PbHg2SnS4 (Pmmm)

PbHg2SnS4 was modelled from PbCd2SnS4 (Pmmm; itself made from PbCdTe2 by substitution) by replacing Cd by Hg.

We optimised the atoms and lattice with plane-wave r2SCAN in VASP, keeping the symmetry. For comparison we relaxed it with PBEsol (GPAW), the machine-learned potential PET-MAD-S 1.6 and optPBE-vdW (VASP).

Computing times, on virtual CPUs of a shared Intel Xeon server
Method | k-points | One run
r2SCAN (VASP) | 9×7×5 | not given
r2SCAN (GPAW) | 9×7×5 | 5 min on 8 CPUs
PBEsol (GPAW) | 9×7×5 | 2.6 min on 4 CPUs
optPBE-vdW (VASP) | 9×7×5 | not given
HSE06 (VASP) | 8×6×4 | not given
PET-MAD-S 1.6 | n/a | under 1 s on 1 CPU
One run is the wall time to compute the 8-atom cell from scratch, at fixed geometry with those k-points, plus any analysis of its bands, orbitals and charges, which differs between methods. HSE06 (VASP) takes its exact exchange from every second k-point along each axis.

A machine-learned potential finds that this structure, once disturbed, distorts and gains at least 64 meV per atom. The formation energy's elemental references include the S8 molecule. optPBE-vdW is a nonlocal van der Waals functional whose exchange was fitted to molecular dimers. The density of states is a broadened average over interpolated bands, and can be 20% or more from the value at the Fermi level itself.

data_PbHg2SnS4
_symmetry_space_group_name_H-M 'Pmmm'
_symmetry_Int_Tables_number 47
_cell_length_a 4.02
_cell_length_b 5.69
_cell_length_c 8.087
_cell_angle_alpha 90
_cell_angle_beta 90
_cell_angle_gamma 90
loop_
_atom_site_label
_atom_site_fract_x
_atom_site_fract_y
_atom_site_fract_z
S1 0 0.5 0.2389
S2 0.5 0 0
S3 0.5 0 0.5
Hg1 0 0 0.2503
Sn1 0.5 0.5 0
Pb1 0.5 0.5 0.5

At 0 K, PET-MAD-S 1.6 finds it unstable, with imaginary vibration at the zone centre (down to 87i cm⁻¹).

Property | r2SCAN | PBEsol | PET-MAD-S 1.6 | optPBE-vdW
Formation energy (eV/atom) | −0.294 | −0.310 | −0.321 | −0.334
Volume per atom (Å³) | 23.12 | 22.31 | 23.31 | 24.14
Bulk modulus (GPa) | n/a | n/a | 62 | n/a
Density of states at E_F (states/eV per atom) | 0.20 | 0.21 | n/a | 0.23

It has no band gap in r2SCAN. It has none in HSE06 either. In GPAW, r2SCAN gives a formation energy of −0.336 eV/atom.